Relaxed structures: CrPdAs

Films of CrPdAs with (010) faces were cut to different thicknesses. Each has the bulk's composition, and bare surfaces. Indices refer to the conventional cell of the ordered crystal (Pnma). The in-plane lattice was held at the bulk's, and all atoms relaxed.

CrPdAs (Pnma), spin-polarized, relaxed in r2SCAN:
{"group": "Pnma", "cell": {"a": 6.451, "b": 3.783, "c": 7.636}, "sites": [["As", "4c", 0.2353, 0.25, 0.1266], ["Cr", "4c", 0.0415, 0.25, 0.8272], ["Pd", "4c", 0.1425, 0.25, 0.4353]]}

CrPdAs (Pnma), spin-polarized, relaxed in r2SCAN+rVV10:
{"group": "Pnma", "cell": {"a": 6.408, "b": 3.77, "c": 7.614}, "sites": [["As", "4c", 0.2348, 0.25, 0.1266], ["Cr", "4c", 0.0417, 0.25, 0.8268], ["Pd", "4c", 0.1425, 0.25, 0.4354]]}

The (010) surface of CrPdAs (Pnma), 3.8 Å film, spin-polarized, relaxed in r2SCAN:
12
Lattice="7.6365 0 0 0 6.45 0 0 0 14.8873" pbc="T T F"
As 4.578 1.625 6.375
As 6.877 4.85 6.375
Pd 7.166 2.322 6.48
Pd 4.288 5.547 6.48
Cr 2.412 2.957 6.906
Cr 1.406 6.182 6.906
Cr 6.231 0.268 7.982
Cr 5.224 3.493 7.982
Pd 3.348 0.903 8.407
Pd 0.47 4.128 8.407
As 0.76 1.6 8.512
As 3.059 4.825 8.512

The (010) surface of CrPdAs (Pnma), 3.8 Å film, spin-polarized, relaxed in PBEsol:
12
Lattice="7.5414 0 0 0 6.2392 0 0 0 14.8873" pbc="T T F"
As 4.515 1.618 6.332
As 6.797 4.738 6.332
Pd 7.139 2.232 6.464
Pd 4.173 5.351 6.464
Cr 2.373 2.847 6.984
Cr 1.398 5.967 6.984
Cr 6.144 0.272 7.903
Cr 5.168 3.392 7.903
Pd 3.368 0.888 8.423
Pd 0.403 4.008 8.423
As 0.745 1.501 8.555
As 3.026 4.621 8.555

The (010) surface of CrPdAs (Pnma), 3.8 Å film, spin-polarized, relaxed in r2SCAN+rVV10:
12
Lattice="7.6143 0 0 0 6.4082 0 0 0 14.8873" pbc="T T F"
As 4.564 1.614 6.366
As 6.858 4.818 6.366
Pd 7.152 2.295 6.481
Pd 4.269 5.499 6.481
Cr 2.4 2.948 6.895
Cr 1.407 6.152 6.895
Cr 6.207 0.256 7.992
Cr 5.215 3.46 7.992
Pd 3.345 0.909 8.406
Pd 0.462 4.113 8.406
As 0.757 1.59 8.522
As 3.051 4.794 8.522

The (010) surface of CrPdAs (Pnma), 5.7 Å film, spin-polarized, relaxed in r2SCAN:
18
Lattice="7.6365 0 0 0 6.45 0 0 0 16.7747" pbc="T T F"
As 4.698 1.667 6.337
As 6.757 4.892 6.337
Pd 7.062 2.364 6.603
Pd 4.392 5.589 6.603
Cr 2.537 2.943 6.711
Cr 1.281 6.168 6.711
Cr 6.269 0.184 8.387
Pd 3.347 0.973 8.387
As 0.897 1.576 8.387
Cr 5.186 3.409 8.387
Pd 0.471 4.198 8.387
As 2.921 4.801 8.387
Cr 2.537 2.943 10.064
Cr 1.281 6.168 10.064
Pd 7.062 2.364 10.172
Pd 4.392 5.589 10.172
As 4.698 1.667 10.437
As 6.757 4.892 10.437

The (010) surface of CrPdAs (Pnma), 5.7 Å film, spin-polarized, relaxed in PBEsol:
18
Lattice="7.5414 0 0 0 6.2392 0 0 0 16.7747" pbc="T T F"
As 4.596 1.699 6.341
As 6.716 4.819 6.341
Pd 6.975 2.243 6.595
Pd 4.337 5.362 6.595
Cr 2.459 2.846 6.754
Cr 1.312 5.965 6.754
Cr 6.221 0.118 8.387
Pd 3.346 0.928 8.387
As 0.906 1.515 8.387
Cr 5.091 3.237 8.387
Pd 0.425 4.047 8.387
As 2.865 4.635 8.387
Cr 2.459 2.846 10.02
Cr 1.312 5.965 10.02
Pd 6.975 2.243 10.179
Pd 4.337 5.362 10.179
As 4.596 1.699 10.433
As 6.716 4.819 10.433

The (010) surface of CrPdAs (Pnma), 5.7 Å film, spin-polarized, relaxed in r2SCAN+rVV10:
18
Lattice="7.6143 0 0 0 6.4082 0 0 0 16.7747" pbc="T T F"
As 4.682 1.659 6.335
As 6.739 4.863 6.335
Pd 7.048 2.338 6.602
Pd 4.373 5.542 6.602
Cr 2.521 2.93 6.702
Cr 1.286 6.134 6.702
Cr 6.247 0.181 8.387
Pd 3.343 0.971 8.387
As 0.9 1.567 8.387
Cr 5.174 3.385 8.387
Pd 0.464 4.175 8.387
As 2.907 4.771 8.387
Cr 2.521 2.93 10.073
Cr 1.286 6.134 10.073
Pd 7.048 2.338 10.172
Pd 4.373 5.542 10.172
As 4.682 1.659 10.44
As 6.739 4.863 10.44

The (010) surface of CrPdAs (Pnma), 7.5 Å film, spin-polarized, relaxed in r2SCAN:
24
Lattice="7.6365 0 0 0 6.45 0 0 0 18.662" pbc="T T F"
As 4.703 1.692 6.376
As 6.752 4.917 6.376
Pd 7.092 2.412 6.56
Pd 4.363 5.637 6.56
Cr 2.504 2.905 6.715
Cr 1.314 6.13 6.715
Cr 6.272 0.247 8.289
As 0.926 1.552 8.318
Cr 5.183 3.472 8.289
As 2.893 4.777 8.318
Pd 3.329 0.976 8.459
Pd 0.49 4.201 8.459
Pd 7.147 2.249 10.203
Pd 4.308 5.474 10.203
As 4.744 1.673 10.344
As 6.711 4.898 10.344
Cr 2.454 2.978 10.373
Cr 1.364 6.203 10.373
Cr 6.322 0.32 11.947
Cr 5.132 3.545 11.947
Pd 3.273 0.813 12.102
Pd 0.545 4.038 12.102
As 0.884 1.533 12.286
As 2.934 4.758 12.286

The (010) surface of CrPdAs (Pnma), 7.5 Å film, spin-polarized, relaxed in PBEsol:
24
Lattice="7.5414 0 0 0 6.2392 0 0 0 18.662" pbc="T T F"
As 4.606 1.688 6.374
As 6.706 4.807 6.374
Pd 7 2.292 6.579
Pd 4.312 5.411 6.579
Cr 2.435 2.814 6.739
Cr 1.336 5.933 6.739
Cr 6.216 0.194 8.295
Cr 5.096 3.314 8.295
As 0.919 1.465 8.353
As 2.852 4.585 8.353
Pd 3.299 0.938 8.452
Pd 0.472 4.058 8.452
Pd 7.07 2.182 10.21
Pd 4.242 5.301 10.21
As 4.689 1.654 10.309
As 6.623 4.774 10.309
Cr 2.445 2.926 10.367
Cr 1.326 6.045 10.367
Cr 6.205 0.306 11.923
Cr 5.107 3.425 11.923
Pd 3.229 0.828 12.083
Pd 0.541 3.948 12.083
As 0.836 1.432 12.288
As 2.935 4.552 12.288

The (010) surface of CrPdAs (Pnma), 7.5 Å film, spin-polarized, relaxed in r2SCAN+rVV10:
24
Lattice="7.6143 0 0 0 6.4082 0 0 0 18.662" pbc="T T F"
As 4.685 1.682 6.374
As 6.736 4.886 6.374
Pd 7.075 2.381 6.568
Pd 4.347 5.585 6.568
Cr 2.489 2.891 6.707
Cr 1.318 6.095 6.707
Cr 6.254 0.239 8.298
As 0.927 1.537 8.329
Cr 5.168 3.443 8.298
As 2.88 4.741 8.329
Pd 3.322 0.97 8.457
Pd 0.485 4.174 8.457
Pd 7.129 2.234 10.205
Pd 4.292 5.438 10.205
As 4.734 1.667 10.333
As 6.687 4.871 10.333
Cr 2.446 2.965 10.364
Cr 1.361 6.169 10.364
Cr 6.296 0.313 11.955
Cr 5.125 3.517 11.955
Pd 3.267 0.823 12.094
Pd 0.54 4.028 12.094
As 0.878 1.522 12.288
As 2.929 4.726 12.288
